Computed properties of CaSe2O5 (C2/c)

The starting structure is a calculated one from the Open Quantum Materials Database.

We optimised the atoms and lattice with plane-wave HSE06 in our DFT code, keeping the symmetry. For comparison we relaxed it with r2SCAN (our DFT code) and the machine-learned potential MACE-MPA-0.

Computing times, on virtual CPUs of a shared AMD EPYC server
Method | k-points | One run
HSE06 (our DFT code) | 4×4×5 | 71 s on 4 CPUs
HSE06 (VASP) | 2×2×3 | not given
r2SCAN (our DFT code) | 4×4×5 | 1.7 min on 1 CPU
r2SCAN+D3(BJ) (our DFT code) | 4×4×5 | 64 s on 1 CPU
HISS (our DFT code) | 2×2×3 | 81 s on 1 CPU
MACE-MPA-0 | n/a | under 1 s on 1 CPU
One run is the wall time to compute the 16-atom cell from scratch, at fixed geometry with those k-points, plus any analysis of its bands, orbitals and charges, which differs between methods. Semilocal runs correct the energies, forces and stresses of HSE06 (VASP) for a coarse k-mesh, and a single run's time leaves them out.

The crystal is monoclinic (C2/c). Its primitive cell in fractional coordinates:
a, b, c = 7.114, 7.114, 6.301 Å; α, β, γ = 105.75°, 105.75°, 109.45°
O 0.5825 0.4175 0.25
O 0.4175 0.5825 0.75
O 0.097 0.2295 0.6759
O 0.903 0.7705 0.3241
O 0.7705 0.903 0.8241
O 0.2295 0.097 0.1759
O 0.9603 0.4151 0.2268
O 0.0397 0.5849 0.7732
O 0.5849 0.0397 0.2732
O 0.4151 0.9603 0.7268
Ca 0.9147 0.0853 0.25
Ca 0.0853 0.9147 0.75
Se 0.7868 0.51 0.1335
Se 0.2132 0.49 0.8665
Se 0.49 0.2132 0.3665
Se 0.51 0.7868 0.6335

Ca has 6 O at 2.31 to 2.39 Å; Se has 3 O at 1.64 to 1.81 Å.

Property | HSE06 | r2SCAN | MACE-MPA-0
Band gap (eV) | 5.06 | 3.94 | n/a
Formation energy (eV/atom) | −1.462 | −1.557 | −1.641
Volume per atom (Å³) | 16.58 | 15.96 | 17.41
Highest TO phonon at Γ (cm⁻¹) | n/a | n/a | 828

In HSE06 the gap is indirect.

At 0 K, PBEsol in our DFT code finds it unstable, with imaginary vibration at the zone centre (down to 52i cm⁻¹).